In6AlAs6P (R3m)

This crystal was built from In6AlAs6Sb (R3m; itself made from InAs by substitution) by replacing Sb by P.

Structure relaxed by r2SCAN in the program VASP. Also run on that structure: the hybrid HSE06 (VASP). Relaxed separately: PBEsol (VASP).

Computing times, on virtual CPUs of a shared Intel Xeon server
Method | k-points | One run
r2SCAN (VASP) | 7×7×7 | 2.6 min on 12 CPUs
PBEsol (VASP) | 7×7×7 | 3 min on 4 CPUs
HSE06 (VASP) | 4×4×4 | 57 min on 16 CPUs
One run is the wall time to compute the 14-atom cell from scratch, at fixed geometry with those k-points, plus any analysis of its bands, orbitals and charges, which differs between methods. Semilocal runs correct the energies, forces and stresses of HSE06 (VASP) for a coarse k-mesh, and a single run's time leaves them out.

The formation energy's elemental references include orthorhombic P. The HSE06 k-mesh is coarse, which can put its gap about 0.1 eV off.

The crystal is trigonal, R3m (No. 160, hexagonal axes), with a = 4.255 Å, c = 72.990 Å. Its sites are Al 3a (0, 0, 0.8917); As 3a (0, 0, 0.9992), 3a (0, 0, 0.2838), 3a (0, 0, 0.5681), 3a (0, 0, 0.1453), 3a (0, 0, 0.4300), 3a (0, 0, 0.7146); In 3a (0, 0, 0.3199), 3a (0, 0, 0.6045), 3a (0, 0, 0.1815), 3a (0, 0, 0.4661), 3a (0, 0, 0.7507), 3a (0, 0, 0.0353); P 3a (0, 0, 0.8593). Al has 3 As at 2.56 and 1 P at 2.36 Å.

Property | r2SCAN | HSE06 | PBEsol
Band gap (eV) | 0.37 | 0.68 | 0.00
Formation energy (eV/atom) | −0.414 | n/a | −0.222
Volume per atom (Å³) | 27.25 | n/a | 27.03
Harmonic-mean electron mass (m_e) | 0.032 | n/a | n/a
Harmonic-mean hole mass (m_e) | 0.08 | n/a | n/a

In r2SCAN the valence edge is mainly As p; the conduction edge is mainly In s and As s. The tight-binding model GFN1-xTB has no result, as it failed a test of convergence.

At 0 K, the machine-learned potential SevenNet-l3i5 finds no imaginary vibration in a supercell of 56 atoms.